Relaxed structures: Na4SbVAs4

Films of Na4SbVAs4 with (010) faces were cut to different thicknesses. Each has the bulk's composition, and bare surfaces. Indices refer to the conventional cell of the ordered crystal (I222). The in-plane lattice was held at the bulk's, and all atoms relaxed.

The (010) surface of Na4SbVAs4 (I222), 7.0 Å film, relaxed in PBE (VASP):
20
Lattice="6.5838 0 0 0 12.02 0 0 0 19.7051" pbc="T T F"
Na 4.351 4.547 6.039
Na 2.233 7.473 6.039
As 1.299 4.665 6.356
As 5.285 7.355 6.356
V 0 6.01 7.671
Sb 3.292 0 8.862
As 5.243 4.59 9.147
As 1.341 7.43 9.147
Na 2.201 4.126 9.217
Na 4.383 7.894 9.217
Na 5.493 1.884 10.488
Na 1.091 10.136 10.488
As 1.951 1.42 10.558
As 4.632 10.6 10.558
Sb 0 6.01 10.844
V 3.292 0 12.034
As 4.591 1.345 13.349
As 1.993 10.675 13.349
Na 1.059 1.463 13.666
Na 5.525 10.557 13.666

The (010) surface of Na4SbVAs4 (I222), 10.5 Å film, relaxed in PBE (VASP):
30
Lattice="6.5838 0 0 0 12.02 0 0 0 23.2034" pbc="T T F"
Na 4.331 4.475 6.51
Na 2.252 7.545 6.51
As 1.263 4.697 6.69
As 5.32 7.323 6.69
V 0 6.01 8.108
Sb 3.292 0 8.419
As 5.25 4.653 9.581
As 1.334 7.367 9.581
Na 2.263 4.293 9.651
Na 4.321 7.727 9.651
Na 5.57 1.739 9.852
Na 1.013 10.281 9.852
As 1.923 1.365 10.241
As 4.661 10.655 10.241
V 3.292 0 11.602
Sb 0 6.01 11.602
As 4.661 1.365 12.962
As 1.923 10.655 12.962
Na 1.013 1.739 13.351
Na 5.57 10.281 13.351
Na 4.321 4.293 13.553
As 1.334 4.653 13.622
As 5.25 7.367 13.622
Na 2.263 7.727 13.553
Sb 3.292 0 14.785
V 0 6.01 15.095
As 5.32 4.697 16.514
As 1.263 7.323 16.514
Na 2.252 4.475 16.693
Na 4.331 7.545 16.693

The (010) surface of Na4SbVAs4 (I222), 14.0 Å film, relaxed in PBE (VASP):
40
Lattice="6.5838 0 0 0 12.02 0 0 0 26.7017" pbc="T T F"
Na 4.346 4.522 6.25
Na 2.238 7.498 6.25
As 1.271 4.681 6.501
As 5.313 7.339 6.501
V 0 6.01 7.883
Sb 3.292 0 8.632
Na 2.251 4.246 9.359
As 5.255 4.603 9.369
As 1.329 7.417 9.369
Na 4.333 7.774 9.359
Na 5.569 1.773 10.168
Na 1.015 10.247 10.168
As 1.944 1.409 10.376
As 4.64 10.611 10.376
Sb 0 6.01 11.213
V 3.292 0 11.775
As 4.586 1.285 13.227
Na 4.31 4.3 13.18
Na 2.274 7.72 13.18
As 1.998 10.735 13.227
Na 1.018 1.71 13.521
As 1.294 4.725 13.475
As 5.289 7.295 13.475
Na 5.566 10.31 13.521
V 0 6.01 14.927
Sb 3.292 0 15.489
As 5.236 4.601 16.326
As 1.348 7.419 16.326
Na 2.277 4.237 16.534
Na 4.307 7.783 16.534
As 1.963 1.407 17.333
Na 5.543 1.764 17.343
Na 1.041 10.256 17.343
As 4.621 10.613 17.333
Sb 0 6.01 18.07
V 3.292 0 18.818
As 4.563 1.329 20.201
As 2.021 10.691 20.201
Na 1.054 1.488 20.452
Na 5.53 10.532 20.452
